Relaxed structures: GaB5As6

One point defect at a time was put into GaB5As6: B vacancy (site 3 of 5); Ga-on-B antisite (site 4 of 5); As vacancy (site 4 of 6). The perfect cell has 36 atoms. Its lattice was held, and the atoms relaxed.

GaB5As6 (Cm), relaxed in PBE:
{"group": "Cm", "cell": {"a": 13.115, "b": 3.48, "c": 8.381, "beta": 105.92}, "sites": [["As", "2a", 0.0466, 0, 0.6267], ["As", "2a", 0.1049, 0, 0.1936], ["As", "2a", 0.222, 0.5, 0.9403], ["As", "2a", 0.2979, 0.5, 0.5683], ["As", "2a", 0.391, 0, 0.2774], ["As", "2a", 0.441, 0, 0.8944], ["B", "2a", 0.0103, 0.5, 0.1443], ["B", "2a", 0.0637, 0.5, 0.7738], ["B", "2a", 0.2373, 0, 0.0911], ["B", "2a", 0.3495, 0.5, 0.8245], ["B", "2a", 0.4072, 0.5, 0.431], ["Ga", "2a", 0.1786, 0, 0.4847]]}

A neutral B vacancy (site 3 of 5) in GaB5As6 (Cm), 36-atom cell, relaxed in PBE:
35
Lattice="-6.5575 -5.2204 -0.0108 -6.5575 5.2204 -0.0108 2.3125 0 -8.0551" pbc="T T T"
As -0.726 -1.73 -7.573
As -7.293 0 -7.586
As -0.726 1.73 -7.573
As -3.71 -3.445 -7.232
As -3.717 0 -7.21
As -3.71 3.445 -7.232
B -9.228 0 -6.692
B -2.657 -1.721 -6.641
B -2.657 1.721 -6.641
B -5.592 -3.467 -6.259
B -5.592 3.467 -6.259
B -5.602 0 -6.237
As 0.98 0 -5.135
As -5.735 -1.727 -5.039
As -5.735 1.727 -5.039
As -2.568 -1.711 -4.573
As -9.533 0 -4.646
As -2.568 1.711 -4.573
Ga -7.88 -1.621 -3.944
Ga -1.066 0 -3.875
Ga -7.88 1.621 -3.944
B -4.328 -1.733 -3.459
B -4.328 1.733 -3.459
As -4.464 -3.473 -2.202
As -4.475 0 -2.23
As -4.464 3.473 -2.202
As -7.507 -1.721 -1.586
As -7.507 1.721 -1.586
As -0.883 0 -1.526
B -6.331 -3.423 -1.19
B -6.359 0 -1.175
B -6.331 3.423 -1.19
B -9.465 -1.752 -0.733
B -2.876 0 -0.741
B -9.465 1.752 -0.733

A neutral Ga-on-B antisite (site 4 of 5) in GaB5As6 (Cm), 36-atom cell, relaxed in PBE:
36
Lattice="-6.5575 -5.2204 -0.0108 -6.5575 5.2204 -0.0108 2.3125 0 -8.0551" pbc="T T T"
As -0.76 -1.724 -7.566
As -7.301 0 -7.585
As -0.76 1.724 -7.566
As -3.72 -3.476 -7.208
As -3.72 3.476 -7.208
As -3.708 0 -7.062
B -2.674 -1.739 -6.632
B -9.239 0 -6.644
B -2.674 1.739 -6.632
B -5.609 -3.476 -6.238
B -5.613 0 -6.206
B -5.609 3.476 -6.238
As -5.7 -1.739 -5.04
As 0.844 0 -5.043
As -5.7 1.739 -5.04
As -2.541 -1.768 -4.612
As -9.153 0 -4.572
As -2.541 1.768 -4.612
Ga -7.759 -1.734 -3.929
Ga -1.216 0 -3.906
Ga -7.759 1.734 -3.929
B -4.272 -1.76 -3.517
B -10.904 0 -3.473
B -4.272 1.76 -3.517
As -4.266 0 -2.36
As -4.513 -3.469 -2.239
As -4.513 3.469 -2.239
As -7.647 -1.947 -1.604
As -0.889 0 -1.555
As -7.647 1.947 -1.604
Ga -6.374 0 -1.289
B -6.373 -3.515 -1.168
B -6.373 3.515 -1.168
B -9.537 -1.774 -0.732
B -2.848 0 -0.743
B -9.537 1.774 -0.732

A neutral As vacancy (site 4 of 6) in GaB5As6 (Cm), 36-atom cell, spin-polarized, relaxed in PBE:
35
Lattice="-6.5575 -5.2204 -0.0108 -6.5575 5.2204 -0.0108 2.3125 0 -8.0551" pbc="T T T"
As -0.739 -1.74 -7.597
As -7.299 -0.003 -7.592
As -0.741 1.743 -7.582
As -3.716 -3.487 -7.203
As -3.716 0.007 -7.203
As -3.706 3.48 -7.241
B -9.226 -0.019 -6.67
B -2.668 1.759 -6.659
B -2.674 -1.74 -6.647
B -5.615 -3.485 -6.252
B -5.615 0.005 -6.252
B -5.598 3.48 -6.254
As -5.744 -1.74 -5.053
As 0.827 -0.004 -5.062
As -5.731 1.744 -5.073
As -2.596 -1.74 -4.579
As -9.183 0.005 -4.604
As -2.626 1.735 -4.593
Ga -7.806 -1.74 -3.853
Ga -1.21 0.005 -3.899
Ga -7.767 1.735 -3.91
B -10.896 0.208 -3.656
B -4.339 1.532 -3.645
B -4.342 -1.74 -3.484
As -4.488 -3.515 -2.244
As -4.488 0.035 -2.244
As -0.939 0 -1.557
As -7.497 1.74 -1.568
As -7.441 -1.74 -1.506
B -6.338 -3.504 -1.174
B -6.338 0.024 -1.174
B -6.549 3.48 -1.108
B -2.914 0.023 -0.755
B -9.472 1.717 -0.766
B -9.197 -1.74 -0.505
